Relaxed structures: Hf3Al3C5

In Hf3Al3C5, every Hf atom was replaced by Ti, Zr, Nb or Ta. Each began in the structure of Hf3Al3C5, and the atoms and the lattice relaxed within its symmetry.

Hf3Al3C5 (P63/mmc), relaxed in r2SCAN (VASP):
{"group": "P6_3/mmc", "cell": {"a": 3.314, "c": 27.347}, "sites": [["Al", "2b", 0, 0, 0.25], ["Al", "4f", "1/3", "2/3", 0.1765], ["C", "2c", "1/3", "2/3", 0.25], ["C", "4e", 0, 0, 0.1509], ["C", "4f", "1/3", "2/3", 0.0497], ["Hf", "2a", 0, 0, 0], ["Hf", "4f", "1/3", "2/3", 0.5944]]}

Ti3Al3C5 (P63/mmc), relaxed in PBEsol (GPAW):
{"group": "P6_3/mmc", "cell": {"a": 3.207, "c": 26.071}, "sites": [["Al", "2b", 0, 0, 0.25], ["Al", "4f", "1/3", "2/3", 0.1715], ["C", "2c", "1/3", "2/3", 0.25], ["C", "4e", 0, 0, 0.1437], ["C", "4f", "1/3", "2/3", 0.0471], ["Ti", "2a", 0, 0, 0], ["Ti", "4f", "1/3", "2/3", 0.5899]]}

Zr3Al3C5 (P63/mmc), relaxed in r2SCAN (VASP):
{"group": "P6_3/mmc", "cell": {"a": 3.348, "c": 27.627}, "sites": [["Al", "2b", 0, 0, 0.25], ["Al", "4f", "1/3", "2/3", 0.1775], ["C", "2c", "1/3", "2/3", 0.25], ["C", "4e", 0, 0, 0.1526], ["C", "4f", "1/3", "2/3", 0.0502], ["Zr", "2a", 0, 0, 0], ["Zr", "4f", "1/3", "2/3", 0.5956]]}

Nb3Al3C5 (P63/mmc), relaxed in r2SCAN (VASP):
{"group": "P6_3/mmc", "cell": {"a": 3.257, "c": 26.772}, "sites": [["Al", "2b", 0, 0, 0.25], ["Al", "4f", "1/3", "2/3", 0.1745], ["C", "2c", "1/3", "2/3", 0.25], ["C", "4e", 0, 0, 0.1488], ["C", "4f", "1/3", "2/3", 0.0473], ["Nb", "2a", 0, 0, 0], ["Nb", "4f", "1/3", "2/3", 0.5925]]}

Ta3Al3C5 (P63/mmc), relaxed in r2SCAN (VASP):
{"group": "P6_3/mmc", "cell": {"a": 3.251, "c": 26.689}, "sites": [["Al", "2b", 0, 0, 0.25], ["Al", "4f", "1/3", "2/3", 0.1742], ["C", "2c", "1/3", "2/3", 0.25], ["C", "4e", 0, 0, 0.1481], ["C", "4f", "1/3", "2/3", 0.0473], ["Ta", "2a", 0, 0, 0], ["Ta", "4f", "1/3", "2/3", 0.5918]]}

Nb3Al3C5 (P63/mmc), held on the lattice of Hf3Al3C5, relaxed in r2SCAN (VASP):
{"group": "P6_3/mmc", "cell": {"a": 3.314, "c": 27.347}, "sites": [["Al", "2b", 0, 0, 0.25], ["Al", "4f", "1/3", "2/3", 0.1736], ["C", "2c", "1/3", "2/3", 0.25], ["C", "4e", 0, 0, 0.1478], ["C", "4f", "1/3", "2/3", 0.0471], ["Nb", "2a", 0, 0, 0], ["Nb", "4f", "1/3", "2/3", 0.5912]]}

Nb3Al3C5 (P63/mmc), held on the lattice of Hf3Al3C5, relaxed in PBEsol (GPAW):
{"group": "P6_3/mmc", "cell": {"a": 3.314, "c": 27.313}, "sites": [["Al", "2b", 0, 0, 0.25], ["Al", "4f", "1/3", "2/3", 0.1723], ["C", "2c", "1/3", "2/3", 0.25], ["C", "4e", 0, 0, 0.1456], ["C", "4f", "1/3", "2/3", 0.0466], ["Nb", "2a", 0, 0, 0], ["Nb", "4f", "1/3", "2/3", 0.5901]]}
